Relaxed structures: CaRh4As3

In CaRh4As3, one As atom in 12 (8-fold site) was replaced by P or Ge. All runs used one cell of 32 atoms, in which the atoms and the lattice relaxed.

CaRh4As3 (P4/mmm), relaxed in r2SCAN (VASP):
{"group": "P4/mmm", "cell": {"a": 4.088, "c": 8.106}, "sites": [["As", "1b", 0, 0, 0.5], ["As", "2h", 0.5, 0.5, 0.1616], ["Ca", "1a", 0, 0, 0], ["Rh", "4i", 0, 0.5, 0.3216]]}

CaRh4As3 (P4/mmm), relaxed in PBEsol (GPAW):
{"group": "P4/mmm", "cell": {"a": 4.079, "c": 8.055}, "sites": [["As", "1b", 0, 0, 0.5], ["As", "2h", 0.5, 0.5, 0.1597], ["Ca", "1a", 0, 0, 0], ["Rh", "4i", 0, 0.5, 0.3212]]}

P substituting for As (8-fold site) in CaRh4As3 (P4/mmm), 1 in 12, relaxed in r2SCAN (VASP):
{"group": "I4/mmm", "cell": {"a": 8.135, "c": 16.236}, "sites": [["As", "2b", 0, 0, 0.5], ["As", "4c", 0, 0.5, 0], ["As", "16m", 0.2483, 0.2483, 0.169], ["Ca", "4d", 0, 0.5, 0.25], ["Ca", "4e", 0, 0, 0.2506], ["P", "2a", 0, 0, 0], ["Rh", "16n", 0, 0.2444, 0.0862], ["Rh", "16n", 0, 0.2514, 0.4106]]}

P substituting for As (8-fold site) in CaRh4As3 (P4/mmm), 1 in 12, relaxed in PBEsol (GPAW):
{"group": "I4/mmm", "cell": {"a": 8.118, "c": 16.126}, "sites": [["As", "2b", 0, 0, 0.5], ["As", "4c", 0, 0.5, 0], ["As", "16m", 0.2483, 0.2483, 0.17], ["Ca", "4d", 0, 0.5, 0.25], ["Ca", "4e", 0, 0, 0.2505], ["P", "2a", 0, 0, 0], ["Rh", "16n", 0, 0.2445, 0.0865], ["Rh", "16n", 0, 0.2513, 0.4104]]}

Ge substituting for As (8-fold site) in CaRh4As3 (P4/mmm), 1 in 12, relaxed in r2SCAN (VASP):
{"group": "I4/mmm", "cell": {"a": 8.181, "c": 16.198}, "sites": [["As", "2b", 0, 0, 0.5], ["As", "4c", 0, 0.5, 0], ["As", "16m", 0.2495, 0.2495, 0.1687], ["Ca", "4d", 0, 0.5, 0.25], ["Ca", "4e", 0, 0, 0.2495], ["Ge", "2a", 0, 0, 0], ["Rh", "16n", 0, 0.2494, 0.4106], ["Rh", "16n", 0, 0.2514, 0.0895]]}

Ge substituting for As (8-fold site) in CaRh4As3 (P4/mmm), 1 in 12, relaxed in PBEsol (GPAW):
{"group": "I4/mmm", "cell": {"a": 8.165, "c": 16.087}, "sites": [["As", "2b", 0, 0, 0.5], ["As", "4c", 0, 0.5, 0], ["As", "16m", 0.2495, 0.2495, 0.1697], ["Ca", "4d", 0, 0.5, 0.25], ["Ca", "4e", 0, 0, 0.2495], ["Ge", "2a", 0, 0, 0], ["Rh", "16n", 0, 0.2495, 0.4104], ["Rh", "16n", 0, 0.2513, 0.0897]]}
